Relaxed structures: Ag3AsS4

In Ag3AsS4, every As atom was replaced by P or Bi. Each began in the structure of Ag3AsS4, and the atoms and the lattice relaxed within its symmetry.

Ag3AsS4 (I-42m), relaxed in LDA (VASP):
{"group": "I-42m", "cell": {"a": 5.562, "c": 10.966}, "sites": [["Ag", "2a", 0, 0, 0], ["Ag", "4d", 0, 0.5, 0.25], ["As", "2b", 0, 0, 0.5], ["S", "8i", 0.2298, 0.2298, 0.6176]]}

Ag3AsS4 (I-42m), relaxed in TM (VASP):
{"group": "I-42m", "cell": {"a": 5.71, "c": 10.988}, "sites": [["Ag", "2a", 0, 0, 0], ["Ag", "4d", 0, 0.5, 0.25], ["As", "2b", 0, 0, 0.5], ["S", "8i", 0.2231, 0.2231, 0.6153]]}

Ag3AsS4 (I-42m), relaxed in r2SCAN+D4+SOC (our DFT code):
{"group": "I-42m", "cell": {"a": 5.694, "c": 11.042}, "sites": [["Ag", "2a", 0, 0, 0], ["Ag", "4d", 0, 0.5, 0.25], ["As", "2b", 0, 0, 0.5], ["S", "8i", 0.2228, 0.2228, 0.6151]]}

Ag3AsS4 (I-42m), relaxed in HISS (our DFT code):
{"group": "I-42m", "cell": {"a": 5.752, "c": 11.086}, "sites": [["Ag", "2a", 0, 0, 0], ["Ag", "4d", 0, 0.5, 0.25], ["As", "2b", 0, 0, 0.5], ["S", "8i", 0.2173, 0.2173, 0.6131]]}

Ag3PS4 (I-42m), relaxed in LDA (VASP):
{"group": "I-42m", "cell": {"a": 5.502, "c": 10.659}, "sites": [["Ag", "2a", 0, 0, 0], ["Ag", "4d", 0, 0.5, 0.25], ["P", "2b", 0, 0, 0.5], ["S", "8i", 0.217, 0.217, 0.6118]]}

Ag3PS4 (I-42m), relaxed in TM (VASP):
{"group": "I-42m", "cell": {"a": 5.653, "c": 10.672}, "sites": [["Ag", "2a", 0, 0, 0], ["Ag", "4d", 0, 0.5, 0.25], ["P", "2b", 0, 0, 0.5], ["S", "8i", 0.2113, 0.2113, 0.61]]}

Ag3PS4 (I-42m), relaxed in r2SCAN+D4+SOC (our DFT code):
{"group": "I-42m", "cell": {"a": 5.636, "c": 10.753}, "sites": [["Ag", "2a", 0, 0, 0], ["Ag", "4d", 0, 0.5, 0.25], ["P", "2b", 0, 0, 0.5], ["S", "8i", 0.2114, 0.2114, 0.61]]}

Ag3PS4 (I-42m), relaxed in HISS (our DFT code):
{"group": "I-42m", "cell": {"a": 5.692, "c": 10.826}, "sites": [["Ag", "2a", 0, 0, 0], ["Ag", "4d", 0, 0.5, 0.25], ["P", "2b", 0, 0, 0.5], ["S", "8i", 0.2072, 0.2072, 0.6085]]}

Ag3BiS4 (I-42m), relaxed in LDA (VASP):
{"group": "I-42m", "cell": {"a": 5.726, "c": 11.354}, "sites": [["Ag", "2a", 0, 0, 0], ["Ag", "4d", 0, 0.5, 0.25], ["Bi", "2b", 0, 0, 0.5], ["S", "8i", 0.2384, 0.2384, 0.1309]]}

Ag3BiS4 (I-42m), relaxed in TM (VASP):
{"group": "I-42m", "cell": {"a": 5.821, "c": 11.58}, "sites": [["Ag", "2a", 0, 0, 0], ["Ag", "4d", 0, 0.5, 0.25], ["Bi", "2b", 0, 0, 0.5], ["S", "8i", 0.2451, 0.2451, 0.1281]]}

Ag3BiS4 (I-42m), relaxed in r2SCAN+D4+SOC (our DFT code):
{"group": "I-42m", "cell": {"a": 5.814, "c": 11.626}, "sites": [["Ag", "2a", 0, 0, 0], ["Ag", "4d", 0, 0.5, 0.25], ["Bi", "2b", 0, 0, 0.5], ["S", "8i", 0.2468, 0.2468, 0.1274]]}

Ag3BiS4 (I-42m), relaxed in HISS (our DFT code):
{"group": "I-42m", "cell": {"a": 5.871, "c": 11.658}, "sites": [["Ag", "2a", 0, 0, 0], ["Ag", "4d", 0, 0.5, 0.25], ["Bi", "2b", 0, 0, 0.5], ["S", "8i", 0.2398, 0.2398, 0.6224]]}
